Computed properties of Y6Zn3SiGe2 (C2/m)

Y6Zn3SiGe2 was built from La2ZnSi (P4/mmm) by replacing La by Y, then replacing 66.7% of the Si by Ge in an ordered pattern.

Method
The geometry is from r2SCAN (500 eV cutoff) under symmetry constraints. Values from PBEsol and the machine-learned potential PET-OMat-S follow a separate relaxation.

Computing times, on virtual CPUs of a shared Intel Xeon server
Method | k-points | One run
r2SCAN | 5×5×4 | 2.9 min on 1 CPU
PBEsol | 5×5×4 | 78 s on 2 CPUs
r2SCAN+D3(BJ) | 5×5×4 | 2.5 min on 1 CPU
PET-OMat-S | n/a | under 1 s on 1 CPU
One run is the wall time to compute the 12-atom cell from scratch, at fixed geometry with those k-points, plus any analysis of its bands, orbitals and charges, which differs between methods.

The density of states is a broadened average over interpolated bands, and can be 20% or more from the value at the Fermi level itself.

Structure
data_Y6Zn3SiGe2
_symmetry_space_group_name_H-M 'C2/m'
_symmetry_Int_Tables_number 12
_cell_length_a 10.177
_cell_length_b 6.883
_cell_length_c 7.832
_cell_angle_alpha 90
_cell_angle_beta 104.04
_cell_angle_gamma 90
loop_
_atom_site_label
_atom_site_fract_x
_atom_site_fract_y
_atom_site_fract_z
Ge1 0.1666 0 0.6655
Si1 0 0.5 0
Zn1 0 0 0
Zn2 0.333 0 0.3331
Y1 0.25 0.25 0
Y2 0.0828 0.2512 0.3316

Properties
Property | Method and value
Formation energy (eV/atom) | r2SCAN gives −0.582, PBEsol gives −0.571, PET-OMat-S gives −0.540
Volume per atom (Å³) | r2SCAN gives 22.18, PBEsol gives 21.39, PET-OMat-S gives 22.35
Bulk modulus (GPa) | r2SCAN gives 72, PBEsol gives 74, PET-OMat-S gives 67
Density of states within 0.4 eV of E_F (states/eV per atom) | r2SCAN gives 0.48, PBEsol gives 0.53
Shear modulus (GPa) | r2SCAN gives 35, PET-OMat-S gives 28
Debye temperature from elasticity (K) | r2SCAN gives 296, PET-OMat-S gives 265

It has no band gap in r2SCAN, and the states at the Fermi level are mainly Y d.

Stability
At 0 K, PBEsol finds no imaginary vibration at the zone centre.